Rb3Na3Cd6AsP5 (P31m)

This crystal was built from RbKCd2P2 (P-3m1) by replacing 16.7% of the P by As in an ordered pattern, then replacing K by Na.

How was it computed?
VASP relaxed the cell in HSE06, with PBE PAW potentials (Na_pv, P, As, Rb_sv, Cd), a 450 eV cutoff, Gaussian smearing of 0.02 eV, 25% exact exchange screened at 0.2 1/Å, and energies, forces and stresses corrected to twice the k-points along each axis by r2SCAN's change. A copy was also relaxed with r2SCAN (VASP).

Computing times, on virtual CPUs of a shared Intel Xeon server
Method | k-points | One run
HSE06 (VASP) | 2×2×2 | 6.3 min on 8 CPUs
r2SCAN (VASP) | 3×3×2 | 3.6 min on 2 CPUs
r2SCAN+D4 (VASP) | 3×3×2 | 9.7 min on 1 CPU
MS0 (VASP) | 3×3×2 | 6 min on 1 CPU
SCAN0 (VASP) | 2×2×1 | 9.3 min on 1 CPU
One run is the wall time to compute the 18-atom cell from scratch, at fixed geometry with those k-points, plus any analysis of its bands, orbitals and charges, which differs between methods. Semilocal runs correct the energies, forces and stresses of HSE06 (VASP) for a coarse k-mesh, and a single run's time leaves them out.

The formation energy's elemental references include orthorhombic P. The HSE06 k-mesh is coarse, which can put its gap about 0.05 eV off.

Where are the atoms?
{"space_group": "P31m (No. 157)", "abc_angstrom": [7.669, 7.669, 9.374], "angles": [90, 90, 120], "sites": [["As", "1a", 0, 0, 0.2766], ["P", "2b", 0.3333, 0.6667, 0.2813], ["P", "3c", 0, 0.6665, 0.7184], ["Na", "3c", 0, 0.3295, 0.5012], ["Rb", "3c", 0, 0.335, 0.999], ["Cd", "1a", 0, 0, 0.704], ["Cd", "2b", 0.3333, 0.6667, 0.7009], ["Cd", "3c", 0, 0.659, 0.2997]]}

What does the calculation predict?
Property | Method and value
Band gap (eV) | HSE06 gives 0.94, r2SCAN gives 0.68
Formation energy (eV/atom) | HSE06 gives −0.369, r2SCAN gives −0.437
Volume per atom (Å³) | HSE06 gives 26.53, r2SCAN gives 26.06

In HSE06 the gap is direct; the conduction edge is mainly P s and Cd s. SCAN0 typically makes a semiconductor's gap 0.7 eV too wide. The hybrid SCAN0 in the program VASP disagrees on the band gap, giving 1.68 eV. PBEsol in the program VASP disagrees on the band gap, giving 0.26 eV.

What is known of its stability?
At 0 K, the machine-learned potential PET-OMat-S finds no imaginary vibration in a supercell of 72 atoms.